V4Co4SiGe3 (P-43m)

This crystal was modelled from VCoSi (F-43m; itself made from CoSi2 by substitution) by replacing 75% of the Si by Ge in an ordered pattern.

The geometry is from PBEsol (VASP, 500 eV cutoff) under symmetry constraints. Single-point runs followed with SCAN (VASP). Values from the machine-learned potential SevenNet-l3i5 follow a separate relaxation.

Computing times, on virtual CPUs of a shared Intel Xeon server
Method | k-points | One run
PBEsol (VASP) | 5×5×5 | 1.7 min on 1 CPU
SCAN (VASP) | 5×5×5 | 7.3 min on 1 CPU
SevenNet-l3i5 | n/a | 1.1 s on 1 CPU
One run is the wall time to compute the 12-atom cell from scratch, at fixed geometry with those k-points, plus any analysis of its bands, orbitals and charges, which differs between methods.

The properties listed below are for a state with no moment on Co.

The crystal is cubic (P-43m). Its primitive cell in JSON:
{"lattice_angstrom": [[0.0, -5.4249, 0.0], [-5.4249, 0.0, 0.0], [0.0, 0.0, -5.4249]], "species": ["Ge", "Ge", "Ge", "Si", "V", "V", "V", "V", "Co", "Co", "Co", "Co"], "fractional": [[0.25, 0.25, 0.25], [0.25, 0.75, 0.75], [0.75, 0.25, 0.75], [0.75, 0.75, 0.25], [0.75, 0.75, 0.75], [0.75, 0.25, 0.25], [0.25, 0.75, 0.25], [0.25, 0.25, 0.75], [0.997, 0.997, 0.003], [0.997, 0.503, 0.497], [0.503, 0.997, 0.497], [0.503, 0.503, 0.003]]}

Property | Method and value
Band gap (eV) | PBEsol gives 0.61, SCAN gives 0.90
Formation energy (eV/atom) | PBEsol gives −0.493, SevenNet-l3i5 gives −0.325
Volume per atom (Å³) | PBEsol gives 13.30, SevenNet-l3i5 gives 13.98
Bulk modulus (GPa) | PBEsol gives 199, SevenNet-l3i5 gives 181

In PBEsol the gap is indirect; the valence edge is mainly Co d and V d; the conduction edge is mainly V d.

At 0 K, PBEsol finds no imaginary vibration at the zone centre.